BaSrHf2O6 (R3m)

BaSrHf2O6 was derived from BaSrTi2O6 (R3m; itself made from BaTiO3 by substitution) by replacing Ti by Hf.

Our DFT code relaxed the cell in LDA, with our DFT code's soft PAW datasets, plane waves to 420 eV, Gaussian smearing of 0.1 eV. That geometry also served for the hybrid HSE03 (our DFT code).

Computing times, on virtual CPUs of a shared Intel Xeon (Granite Rapids) server
Method | k-points | One run
LDA (our DFT code) | 7×7×7 | 61 s on 1 CPU
r2SCAN (our DFT code) | 7×7×7 | 58 s on 1 CPU
HSE03 (our DFT code) | 4×4×4 | 2.5 min on 2 CPUs
One run is the wall time to compute the 10-atom cell from scratch, at fixed geometry with those k-points, plus any analysis of its bands, orbitals and charges, which differs between methods.

A machine-learned potential finds that this structure, once disturbed, distorts and gains at least 7 meV per atom.

The crystal is trigonal (R3m). Its primitive cell in extended XYZ format, in Å:
10
Lattice="2.8958 1.6719 4.7344 -2.8958 1.6719 4.7344 0 -3.3438 4.7344" pbc="T T T"
O 1.442 -0.832 4.791
O -1.442 -0.832 4.791
O 0 1.665 4.791
O -1.467 0.847 2.445
O 1.467 0.847 2.445
O 0 -1.694 2.445
Hf 0 0 10.679
Hf 0 0 3.58
Sr 0 0 14.136
Ba 0 0 7.119

Hf has 6 O at 2.04 to 2.06 Å.

At 0 K, LDA finds it unstable, with imaginary vibration at the zone centre (down to 146i cm⁻¹). LDA in the program VASP and local-orbital PBE in the program CP2K relax the crystal into a higher symmetry, or very nearly so.

Property | LDA | HSE03
Band gap (eV) | 3.65 | 5.11
Formation energy (eV/atom) | −3.681 | n/a
Volume per atom (Å³) | 13.75 | n/a
Harmonic-mean electron mass (m_e) | 0.463 | n/a
Highest TO phonon at Γ (cm⁻¹) | 861 | n/a

In LDA the gap is direct.